Computed properties of Cd3NSb (Pmmm)

This crystal was built from Cd3PAs (Cmme; itself made from Cd3As2 by substitution) by replacing As by Sb, then replacing P by N.

VASP relaxed the cell in PBE, with PBE PAW potentials (N, Cd, Sb), a 520 eV cutoff, Gaussian smearing of 0.1 eV. A copy was also relaxed with the machine-learned potential PET-OMAD-S.

Computing times, on virtual CPUs of a shared server
Method | k-points | One run
PBE (VASP) | 5×5×5 | 4 min on 1 CPU
PET-OMAD-S | n/a | under 1 s on 1 CPU
One run is the wall time to compute the 10-atom cell from scratch, at fixed geometry with those k-points, plus any analysis of its bands, orbitals and charges, which differs between methods.

An atom moved by 1.1 Å as the cell relaxed, so its bonds may not be those that it was built with. The cell's proportions changed by 25% as it relaxed. A machine-learned potential finds that this structure, once disturbed, distorts and gains at least 28 meV per atom. The density of states is a broadened average over interpolated bands, and can be 20% or more from the value at the Fermi level itself.

The crystal is orthorhombic (Pmmm). Its 10-atom cell in fractional coordinates:
a, b, c = 5.754, 5.754, 7.042 Å; α, β, γ = 90°, 90°, 72.64°
N 0 0.5 0.5
N 0.5 0 0.5
Sb 0 0 0
Sb 0.5 0.5 0
Cd 0.75 0.75 0.2639
Cd 0.25 0.75 0.5
Cd 0.25 0.25 0.7361
Cd 0.75 0.25 0.5
Cd 0.75 0.75 0.7361
Cd 0.25 0.25 0.2639

At 0 K, PET-OMAD-S finds it unstable, with imaginary vibration at the zone centre (down to 67i cm⁻¹). In PBE it is unstable against its elements.

Method | Formation energy (eV/atom) | Volume per atom (Å³) | Bulk modulus (GPa) | Density of states within 0.4 eV of E_F (states/eV per atom)
PBE | 0.357 | 22.26 | n/a | 0.30
PET-OMAD-S | 0.323 | 20.82 | 62 | n/a

It has no band gap in PBE.